Relaxed structures: Al2AsSb

In Al2AsSb, one As atom in 8 was replaced by Si, P or Ge. All runs used one cell of 32 atoms, in which the atoms and the lattice relaxed.

Si substituting for As in Al2AsSb (P-4m2), 1 in 8, relaxed in PBEsol (VASP):
{"group": "I-42m", "cell": {"a": 11.83, "c": 11.889}, "sites": [["Al", "8i", 0.1233, 0.1233, 0.8884], ["Al", "8i", 0.1245, 0.1245, 0.3841], ["Al", "16j", 0.1249, 0.3745, 0.1149], ["As", "2b", 0, 0, 0.5], ["As", "4c", 0, 0.5, 0], ["As", "8i", 0.2492, 0.2492, 0.4992], ["Sb", "16j", 0.0012, 0.2498, 0.7503], ["Si", "2a", 0, 0, 0]]}
